Cubic Au4GeSb3 from first principles

The starting structure is a calculated one from the Alexandria database (agm006008794).

Method
VASP relaxed the cell in PBEsol, with PBE PAW potentials (Ge_d, Sb, Au), a 500 eV cutoff, Gaussian smearing of 0.1 eV. A copy was also relaxed with the hybrid HSE06 (VASP), the machine-learned potential PET-OMAD-S and r2SCAN (VASP).

Computing times, on virtual CPUs of a shared Intel Xeon server
Method | k-points | One run
PBEsol (VASP) | 7×7×7 | 61 s on 1 CPU
r2SCAN (VASP) | 7×7×7 | 2.3 min on 2 CPUs
MN12-SX (VASP) | 6×6×6 | 28 min on 16 CPUs
HSE06 (VASP) | 6×6×6 | 16 min on 16 CPUs
PET-OMAD-S | n/a | under 1 s on 1 CPU
One run is the wall time to compute the 8-atom cell from scratch, at fixed geometry with those k-points, plus any analysis of its bands, orbitals and charges, which differs between methods. MN12-SX (VASP) takes its exact exchange from every second k-point along each axis. HSE06 (VASP) takes its exact exchange from every second k-point along each axis.

PBEsol: This metal's shear constants change too much with the k-mesh or smearing to give. HSE06 tends to make a metal's bands too wide and its moments too large, so a GGA is often nearer to measurement. The density of states is a broadened average over interpolated bands, and can be 20% or more from the value at the Fermi level itself.

Structure
{"space_group": "Pm-3m (No. 221)", "abc_angstrom": [5.59, 5.59, 5.59], "angles": [90, 90, 90], "sites": [["Ge", "1b", 0.5, 0.5, 0.5], ["Sb", "3d", 0, 0, 0.5], ["Au", "1a", 0, 0, 0], ["Au", "3c", 0, 0.5, 0.5]]}

Properties
Property | Method and value
Formation energy (eV/atom) | PBEsol gives −0.012, HSE06 gives 0.058, PET-OMAD-S gives 0.043, r2SCAN gives 0.027
Volume per atom (Å³) | PBEsol gives 21.84, HSE06 gives 22.28, PET-OMAD-S gives 21.91, r2SCAN gives 22.36
Bulk modulus (GPa) | PBEsol gives 99, r2SCAN gives 93
Density of states at E_F (states/eV per atom) | PBEsol gives 0.46, HSE06 gives 0.36, r2SCAN gives 0.45
Highest phonon at Γ (cm⁻¹) | PBEsol gives 150, PET-OMAD-S gives 141, r2SCAN gives 144

It has no band gap in PBEsol. It has none in MN12-SX or HSE06 either. GAM in the program VASP disagrees on the volume per atom, giving 25.08 Å³.

Stability
At 0 K, PBEsol finds no imaginary vibration at the zone centre, though PET-OMAD-S finds almost no stiffness against one strain.